Relaxed structures: RuB

Films of RuB with (010) faces were cut to different thicknesses. Each has the bulk's composition, and bare surfaces. The in-plane lattice was held at the bulk's, and all atoms relaxed.

The (010) surface of RuB (Immm), 4.9 Å film, relaxed in r2SCAN:
8
Lattice="5.7016 0 0 0 2.9166 0 0 0 17.265" pbc="T T F"
B 0 0 6.646
Ru 1.388 1.458 7.397
Ru 4.313 1.458 7.397
B 0 0 8.391
B 2.851 1.458 8.874
Ru 1.463 0 9.868
Ru 4.239 0 9.868
B 2.851 1.458 10.619

The (010) surface of RuB (Immm), 4.9 Å film, relaxed in PBEsol:
8
Lattice="5.6888 0 0 0 2.8884 0 0 0 17.265" pbc="T T F"
B 0 0 6.634
Ru 1.391 1.444 7.404
Ru 4.298 1.444 7.404
B 0 0 8.378
B 2.844 1.444 8.887
Ru 1.453 0 9.861
Ru 4.236 0 9.861
B 2.844 1.444 10.631

The (010) surface of RuB (Immm), 4.9 Å film, relaxed in r2SCAN+SOC:
8
Lattice="5.7013 0 0 0 2.917 0 0 0 17.265" pbc="T T F"
B 0 0 6.646
Ru 1.388 1.458 7.397
Ru 4.314 1.458 7.397
B 0 0 8.391
B 2.851 1.458 8.874
Ru 1.463 0 9.868
Ru 4.238 0 9.868
B 2.851 1.458 10.619

The (010) surface of RuB (Immm), 7.4 Å film, relaxed in r2SCAN:
12
Lattice="5.7016 0 0 0 2.9166 0 0 0 19.7272" pbc="T T F"
B 0 0 6.624
Ru 1.398 1.458 7.407
Ru 4.303 1.458 7.407
B 0 0 8.344
B 2.851 1.458 8.936
Ru 1.442 0 9.864
Ru 4.26 0 9.864
B 2.851 1.458 10.791
B 0 0 11.383
Ru 1.398 1.458 12.32
Ru 4.303 1.458 12.32
B 0 0 13.104

The (010) surface of RuB (Immm), 7.4 Å film, relaxed in PBEsol:
12
Lattice="5.6888 0 0 0 2.8884 0 0 0 19.7272" pbc="T T F"
B 0 0 6.616
Ru 1.402 1.444 7.413
Ru 4.287 1.444 7.413
B 0 0 8.338
B 2.844 1.444 8.942
Ru 1.433 0 9.864
Ru 4.256 0 9.864
B 2.844 1.444 10.785
B 0 0 11.389
Ru 1.402 1.444 12.314
Ru 4.287 1.444 12.314
B 0 0 13.111

The (010) surface of RuB (Immm), 7.4 Å film, relaxed in r2SCAN+SOC:
12
Lattice="5.7013 0 0 0 2.917 0 0 0 19.7272" pbc="T T F"
B 0 0 6.622
Ru 1.397 1.458 7.407
Ru 4.304 1.458 7.407
B 0 0 8.344
B 2.851 1.458 8.936
Ru 1.442 0 9.864
Ru 4.26 0 9.864
B 2.851 1.458 10.792
B 0 0 11.384
Ru 1.397 1.458 12.32
Ru 4.304 1.458 12.32
B 0 0 13.105

The (010) surface of RuB (Immm), 9.8 Å film, relaxed in r2SCAN:
16
Lattice="5.7016 0 0 0 2.9166 0 0 0 22.1894" pbc="T T F"
B 0 0 6.629
Ru 1.392 1.458 7.408
Ru 4.309 1.458 7.408
B 0 0 8.351
B 2.851 1.458 8.907
Ru 1.434 0 9.883
Ru 4.268 0 9.883
B 2.851 1.458 10.735
B 0 0 11.455
Ru 1.417 1.458 12.307
Ru 4.284 1.458 12.307
B 0 0 13.282
B 2.851 1.458 13.839
Ru 1.459 0 14.782
Ru 4.243 0 14.782
B 2.851 1.458 15.56

The (010) surface of RuB (Immm), 9.8 Å film, relaxed in PBEsol:
16
Lattice="5.6888 0 0 0 2.8884 0 0 0 22.1894" pbc="T T F"
B 0 0 6.622
Ru 1.396 1.444 7.416
Ru 4.293 1.444 7.416
B 0 0 8.346
B 2.844 1.444 8.918
Ru 1.427 0 9.882
Ru 4.262 0 9.882
B 2.844 1.444 10.738
B 0 0 11.452
Ru 1.418 1.444 12.307
Ru 4.271 1.444 12.307
B 0 0 13.271
B 2.844 1.444 13.844
Ru 1.449 0 14.774
Ru 4.24 0 14.774
B 2.844 1.444 15.568

The (010) surface of RuB (Immm), 9.8 Å film, relaxed in r2SCAN+SOC:
16
Lattice="5.7013 0 0 0 2.917 0 0 0 22.1894" pbc="T T F"
B 0 0 6.627
Ru 1.392 1.458 7.407
Ru 4.309 1.458 7.407
B 0 0 8.35
B 2.851 1.458 8.907
Ru 1.434 0 9.882
Ru 4.268 0 9.882
B 2.851 1.458 10.735
B 0 0 11.455
Ru 1.417 1.458 12.307
Ru 4.284 1.458 12.307
B 0 0 13.282
B 2.851 1.458 13.839
Ru 1.459 0 14.782
Ru 4.243 0 14.782
B 2.851 1.458 15.562

The (010) surface of RuB (Immm), 12.3 Å film, relaxed in r2SCAN:
20
Lattice="5.7016 0 0 0 2.9166 0 0 0 24.6516" pbc="T T F"
B 0 0 6.622
Ru 1.39 1.458 7.406
Ru 4.312 1.458 7.406
B 0 0 8.347
B 2.851 1.458 8.904
Ru 1.439 0 9.882
Ru 4.262 0 9.882
B 2.851 1.458 10.739
B 0 0 11.427
Ru 1.422 1.458 12.326
Ru 4.28 1.458 12.326
B 0 0 13.224
B 2.851 1.458 13.913
Ru 1.439 0 14.769
Ru 4.262 0 14.769
B 2.851 1.458 15.747
B 0 0 16.305
Ru 1.39 1.458 17.245
Ru 4.312 1.458 17.245
B 0 0 18.029

The (010) surface of RuB (Immm), 12.3 Å film, relaxed in PBEsol:
20
Lattice="5.6888 0 0 0 2.8884 0 0 0 24.6516" pbc="T T F"
B 0 0 6.617
Ru 1.393 1.444 7.417
Ru 4.296 1.444 7.417
B 0 0 8.344
B 2.844 1.444 8.917
Ru 1.432 0 9.884
Ru 4.256 0 9.884
B 2.844 1.444 10.743
B 0 0 11.429
Ru 1.421 1.444 12.326
Ru 4.268 1.444 12.326
B 0 0 13.223
B 2.844 1.444 13.909
Ru 1.432 0 14.768
Ru 4.256 0 14.768
B 2.844 1.444 15.735
B 0 0 16.308
Ru 1.393 1.444 17.235
Ru 4.296 1.444 17.235
B 0 0 18.035

The (010) surface of RuB (Immm), 12.3 Å film, relaxed in r2SCAN+SOC:
20
Lattice="5.7013 0 0 0 2.917 0 0 0 24.6516" pbc="T T F"
B 0 0 6.62
Ru 1.39 1.458 7.405
Ru 4.312 1.458 7.405
B 0 0 8.346
B 2.851 1.458 8.904
Ru 1.439 0 9.881
Ru 4.262 0 9.881
B 2.851 1.458 10.739
B 0 0 11.427
Ru 1.421 1.458 12.326
Ru 4.28 1.458 12.326
B 0 0 13.225
B 2.851 1.458 13.913
Ru 1.439 0 14.77
Ru 4.262 0 14.77
B 2.851 1.458 15.747
B 0 0 16.306
Ru 1.39 1.458 17.246
Ru 4.312 1.458 17.246
B 0 0 18.031
